Relaxed structures: Be4Te3Se

Biaxial strain was applied to Be4Te3Se in the (010) plane. Positive strain is tensile. Indices refer to the conventional cell of the ordered crystal (Amm2). On the tetragonal axes of the simpler crystal in which Te and Se aren't told apart, (010) is of the type {110}. The atoms and the rest of the lattice relaxed, so that the only stress is the imposed one.

Be4Te3Se (Amm2), relaxed in HSE06 (our DFT code):
{"group": "Amm2", "cell": {"a": 3.912, "b": 9.589, "c": 9.384}, "sites": [["Be", "2a", 0, 0, 0.184], ["Be", "2a", 0, 0, 0.8321], ["Be", "4e", 0.5, 0.1626, 0.4898], ["Se", "2b", 0.5, 0, 0.3114], ["Te", "2b", 0.5, 0, 0.6882], ["Te", "4d", 0, 0.1915, 0.0023]]}

Be4Te3Se (Amm2), relaxed in AM05 (VASP):
{"group": "Amm2", "cell": {"a": 3.91, "b": 9.576, "c": 9.376}, "sites": [["Be", "2a", 0, 0, 0.1838], ["Be", "2a", 0, 0, 0.8326], ["Be", "4e", 0.5, 0.1622, 0.4895], ["Se", "2b", 0.5, 0, 0.3111], ["Te", "2b", 0.5, 0, 0.6884], ["Te", "4d", 0, 0.1916, 0.0026]]}

Be4Te3Se (Amm2), relaxed in SCAN+rVV10 (VASP):
{"group": "Amm2", "cell": {"a": 3.916, "b": 9.583, "c": 9.368}, "sites": [["Be", "2a", 0, 0, 0.1842], ["Be", "2a", 0, 0, 0.8326], ["Be", "4e", 0.5, 0.1624, 0.4892], ["Se", "2b", 0.5, 0, 0.3106], ["Te", "2b", 0.5, 0, 0.6887], ["Te", "4d", 0, 0.1921, 0.0027]]}

Be4Te3Se (Amm2), relaxed in HISS (our DFT code):
{"group": "Amm2", "cell": {"a": 3.907, "b": 9.577, "c": 9.367}, "sites": [["Be", "2a", 0, 0, 0.1843], ["Be", "2a", 0, 0, 0.832], ["Be", "4e", 0.5, 0.1628, 0.4897], ["Se", "2b", 0.5, 0, 0.3114], ["Te", "2b", 0.5, 0, 0.6882], ["Te", "4d", 0, 0.1916, 0.0023]]}

Be4Te3Se (Amm2), +1% biaxial strain in the (010) plane, relaxed in HSE06 (our DFT code):
{"group": "Amm2", "cell": {"a": 3.951, "b": 9.509, "c": 9.478}, "sites": [["Be", "2a", 0, 0, 0.1844], ["Be", "2a", 0, 0, 0.8312], ["Be", "4e", 0.5, 0.162, 0.4899], ["Se", "2b", 0.5, 0, 0.3112], ["Te", "2b", 0.5, 0, 0.689], ["Te", "4d", 0, 0.1918, 0.0022]]}

Be4Te3Se (Amm2), +1% biaxial strain in the (010) plane, relaxed in PBEsol (our DFT code):
{"group": "Amm2", "cell": {"a": 3.938, "b": 9.458, "c": 9.424}, "sites": [["Be", "2a", 0, 0, 0.1843], ["Be", "2a", 0, 0, 0.8317], ["Be", "4e", 0.5, 0.1615, 0.4895], ["Se", "2b", 0.5, 0, 0.3102], ["Te", "2b", 0.5, 0, 0.6897], ["Te", "4d", 0, 0.1925, 0.0025]]}

Be4Te3Se (Amm2), +1% biaxial strain in the (010) plane, relaxed in r2SCAN (our DFT code):
{"group": "Amm2", "cell": {"a": 3.97, "b": 9.548, "c": 9.503}, "sites": [["Be", "2a", 0, 0, 0.1842], ["Be", "2a", 0, 0, 0.8317], ["Be", "4e", 0.5, 0.1615, 0.4898], ["Se", "2b", 0.5, 0, 0.3105], ["Te", "2b", 0.5, 0, 0.6896], ["Te", "4d", 0, 0.1926, 0.0022]]}

Be4Te3Se (Amm2), +1% biaxial strain in the (010) plane, relaxed in AM05 (VASP):
{"group": "Amm2", "cell": {"a": 3.949, "b": 9.491, "c": 9.47}, "sites": [["Be", "2a", 0, 0, 0.1842], ["Be", "2a", 0, 0, 0.8316], ["Be", "4e", 0.5, 0.1615, 0.4897], ["Se", "2b", 0.5, 0, 0.3107], ["Te", "2b", 0.5, 0, 0.6893], ["Te", "4d", 0, 0.192, 0.0024]]}

Be4Te3Se (Amm2), +1% biaxial strain in the (010) plane, relaxed in SCAN+rVV10 (VASP):
{"group": "Amm2", "cell": {"a": 3.955, "b": 9.493, "c": 9.462}, "sites": [["Be", "2a", 0, 0, 0.1846], ["Be", "2a", 0, 0, 0.8317], ["Be", "4e", 0.5, 0.1615, 0.4894], ["Se", "2b", 0.5, 0, 0.3101], ["Te", "2b", 0.5, 0, 0.6899], ["Te", "4d", 0, 0.1926, 0.0024]]}

Be4Te3Se (Amm2), +1% biaxial strain in the (010) plane, relaxed in HISS (our DFT code):
{"group": "Amm2", "cell": {"a": 3.946, "b": 9.498, "c": 9.461}, "sites": [["Be", "2a", 0, 0, 0.1847], ["Be", "2a", 0, 0, 0.8311], ["Be", "4e", 0.5, 0.1622, 0.4899], ["Se", "2b", 0.5, 0, 0.3112], ["Te", "2b", 0.5, 0, 0.689], ["Te", "4d", 0, 0.1919, 0.0021]]}

Be4Te3Se (Amm2), +2% biaxial strain in the (010) plane, relaxed in HSE06 (our DFT code):
{"group": "Amm2", "cell": {"a": 3.99, "b": 9.428, "c": 9.572}, "sites": [["Be", "2a", 0, 0, 0.1846], ["Be", "2a", 0, 0, 0.8306], ["Be", "4e", 0.5, 0.1612, 0.49], ["Se", "2b", 0.5, 0, 0.3108], ["Te", "2b", 0.5, 0, 0.6899], ["Te", "4d", 0, 0.1924, 0.002]]}

Be4Te3Se (Amm2), +2% biaxial strain in the (010) plane, relaxed in PBEsol (our DFT code):
{"group": "Amm2", "cell": {"a": 3.977, "b": 9.368, "c": 9.518}, "sites": [["Be", "2a", 0, 0, 0.1846], ["Be", "2a", 0, 0, 0.831], ["Be", "4e", 0.5, 0.1606, 0.4897], ["Se", "2b", 0.5, 0, 0.3097], ["Te", "2b", 0.5, 0, 0.6907], ["Te", "4d", 0, 0.1931, 0.0024]]}

Be4Te3Se (Amm2), +2% biaxial strain in the (010) plane, relaxed in r2SCAN (our DFT code):
{"group": "Amm2", "cell": {"a": 4.009, "b": 9.465, "c": 9.597}, "sites": [["Be", "2a", 0, 0, 0.1843], ["Be", "2a", 0, 0, 0.831], ["Be", "4e", 0.5, 0.1607, 0.4899], ["Se", "2b", 0.5, 0, 0.3101], ["Te", "2b", 0.5, 0, 0.6905], ["Te", "4d", 0, 0.1931, 0.0021]]}

Be4Te3Se (Amm2), +2% biaxial strain in the (010) plane, relaxed in AM05 (VASP):
{"group": "Amm2", "cell": {"a": 3.988, "b": 9.404, "c": 9.564}, "sites": [["Be", "2a", 0, 0, 0.1844], ["Be", "2a", 0, 0, 0.8309], ["Be", "4e", 0.5, 0.1606, 0.4898], ["Se", "2b", 0.5, 0, 0.3102], ["Te", "2b", 0.5, 0, 0.6903], ["Te", "4d", 0, 0.1926, 0.0023]]}

Be4Te3Se (Amm2), +2% biaxial strain in the (010) plane, relaxed in SCAN+rVV10 (VASP):
{"group": "Amm2", "cell": {"a": 3.994, "b": 9.403, "c": 9.555}, "sites": [["Be", "2a", 0, 0, 0.1848], ["Be", "2a", 0, 0, 0.8308], ["Be", "4e", 0.5, 0.1607, 0.4896], ["Se", "2b", 0.5, 0, 0.3097], ["Te", "2b", 0.5, 0, 0.6909], ["Te", "4d", 0, 0.1931, 0.0022]]}

Be4Te3Se (Amm2), +2% biaxial strain in the (010) plane, relaxed in HISS (our DFT code):
{"group": "Amm2", "cell": {"a": 3.985, "b": 9.417, "c": 9.555}, "sites": [["Be", "2a", 0, 0, 0.1849], ["Be", "2a", 0, 0, 0.8304], ["Be", "4e", 0.5, 0.1615, 0.49], ["Se", "2b", 0.5, 0, 0.3109], ["Te", "2b", 0.5, 0, 0.6899], ["Te", "4d", 0, 0.1924, 0.002]]}

Be4Te3Se (Amm2), +3% biaxial strain in the (010) plane, relaxed in HSE06 (our DFT code):
{"group": "Amm2", "cell": {"a": 4.029, "b": 9.346, "c": 9.666}, "sites": [["Be", "2a", 0, 0, 0.1845], ["Be", "2a", 0, 0, 0.8301], ["Be", "4e", 0.5, 0.1603, 0.4901], ["Se", "2b", 0.5, 0, 0.3104], ["Te", "2b", 0.5, 0, 0.6909], ["Te", "4d", 0, 0.193, 0.0019]]}

Be4Te3Se (Amm2), +3% biaxial strain in the (010) plane, relaxed in PBEsol (our DFT code):
{"group": "Amm2", "cell": {"a": 4.016, "b": 9.276, "c": 9.611}, "sites": [["Be", "2a", 0, 0, 0.1847], ["Be", "2a", 0, 0, 0.8304], ["Be", "4e", 0.5, 0.1595, 0.4898], ["Se", "2b", 0.5, 0, 0.309], ["Te", "2b", 0.5, 0, 0.6919], ["Te", "4d", 0, 0.1939, 0.0022]]}

Be4Te3Se (Amm2), +3% biaxial strain in the (010) plane, relaxed in r2SCAN (our DFT code):
{"group": "Amm2", "cell": {"a": 4.048, "b": 9.381, "c": 9.691}, "sites": [["Be", "2a", 0, 0, 0.1843], ["Be", "2a", 0, 0, 0.8305], ["Be", "4e", 0.5, 0.1597, 0.49], ["Se", "2b", 0.5, 0, 0.3097], ["Te", "2b", 0.5, 0, 0.6915], ["Te", "4d", 0, 0.1938, 0.002]]}

Be4Te3Se (Amm2), +3% biaxial strain in the (010) plane, relaxed in AM05 (VASP):
{"group": "Amm2", "cell": {"a": 4.027, "b": 9.317, "c": 9.657}, "sites": [["Be", "2a", 0, 0, 0.1845], ["Be", "2a", 0, 0, 0.8303], ["Be", "4e", 0.5, 0.1595, 0.4899], ["Se", "2b", 0.5, 0, 0.3096], ["Te", "2b", 0.5, 0, 0.6914], ["Te", "4d", 0, 0.1934, 0.0021]]}

Be4Te3Se (Amm2), +3% biaxial strain in the (010) plane, relaxed in SCAN+rVV10 (VASP):
{"group": "Amm2", "cell": {"a": 4.033, "b": 9.313, "c": 9.649}, "sites": [["Be", "2a", 0, 0, 0.1849], ["Be", "2a", 0, 0, 0.8301], ["Be", "4e", 0.5, 0.1597, 0.4898], ["Se", "2b", 0.5, 0, 0.3093], ["Te", "2b", 0.5, 0, 0.692], ["Te", "4d", 0, 0.1938, 0.0021]]}

Be4Te3Se (Amm2), +3% biaxial strain in the (010) plane, relaxed in HISS (our DFT code):
{"group": "Amm2", "cell": {"a": 4.024, "b": 9.336, "c": 9.649}, "sites": [["Be", "2a", 0, 0, 0.1848], ["Be", "2a", 0, 0, 0.8299], ["Be", "4e", 0.5, 0.1606, 0.4901], ["Se", "2b", 0.5, 0, 0.3105], ["Te", "2b", 0.5, 0, 0.6908], ["Te", "4d", 0, 0.1931, 0.0019]]}

Be4Te3Se (Amm2), +3% biaxial strain in the (010) plane, other dimensions held, relaxed in HSE06 (our DFT code):
{"group": "Amm2", "cell": {"a": 4.029, "b": 9.589, "c": 9.666}, "sites": [["Be", "2a", 0, 0, 0.1846], ["Be", "2a", 0, 0, 0.8302], ["Be", "4e", 0.5, 0.1622, 0.4904], ["Se", "2b", 0.5, 0, 0.3125], ["Te", "2b", 0.5, 0, 0.6885], ["Te", "4d", 0, 0.1912, 0.0017]]}

Be4Te3Se (Amm2), +3% biaxial strain in the (010) plane, other dimensions held, relaxed in PBEsol (our DFT code):
{"group": "Amm2", "cell": {"a": 4.016, "b": 9.546, "c": 9.611}, "sites": [["Be", "2a", 0, 0, 0.1846], ["Be", "2a", 0, 0, 0.8305], ["Be", "4e", 0.5, 0.1618, 0.4901], ["Se", "2b", 0.5, 0, 0.3116], ["Te", "2b", 0.5, 0, 0.6891], ["Te", "4d", 0, 0.1917, 0.002]]}

Be4Te3Se (Amm2), +3% biaxial strain in the (010) plane, other dimensions held, relaxed in r2SCAN (our DFT code):
{"group": "Amm2", "cell": {"a": 4.048, "b": 9.631, "c": 9.691}, "sites": [["Be", "2a", 0, 0, 0.1844], ["Be", "2a", 0, 0, 0.8306], ["Be", "4e", 0.5, 0.1616, 0.4903], ["Se", "2b", 0.5, 0, 0.3118], ["Te", "2b", 0.5, 0, 0.6891], ["Te", "4d", 0, 0.192, 0.0017]]}

Be4Te3Se (Amm2), +3% biaxial strain in the (010) plane, other dimensions held, relaxed in AM05 (VASP):
{"group": "Amm2", "cell": {"a": 4.027, "b": 9.576, "c": 9.657}, "sites": [["Be", "2a", 0, 0, 0.1845], ["Be", "2a", 0, 0, 0.8305], ["Be", "4e", 0.5, 0.1617, 0.4902], ["Se", "2b", 0.5, 0, 0.3121], ["Te", "2b", 0.5, 0, 0.6888], ["Te", "4d", 0, 0.1913, 0.0019]]}

Be4Te3Se (Amm2), +3% biaxial strain in the (010) plane, other dimensions held, relaxed in SCAN+rVV10 (VASP):
{"group": "Amm2", "cell": {"a": 4.033, "b": 9.583, "c": 9.649}, "sites": [["Be", "2a", 0, 0, 0.1851], ["Be", "2a", 0, 0, 0.8302], ["Be", "4e", 0.5, 0.1619, 0.49], ["Se", "2b", 0.5, 0, 0.3118], ["Te", "2b", 0.5, 0, 0.6891], ["Te", "4d", 0, 0.1917, 0.0019]]}

Be4Te3Se (Amm2), +3% biaxial strain in the (010) plane, other dimensions held, relaxed in HISS (our DFT code):
{"group": "Amm2", "cell": {"a": 4.024, "b": 9.577, "c": 9.649}, "sites": [["Be", "2a", 0, 0, 0.1849], ["Be", "2a", 0, 0, 0.83], ["Be", "4e", 0.5, 0.1623, 0.4904], ["Se", "2b", 0.5, 0, 0.3125], ["Te", "2b", 0.5, 0, 0.6885], ["Te", "4d", 0, 0.1913, 0.0017]]}
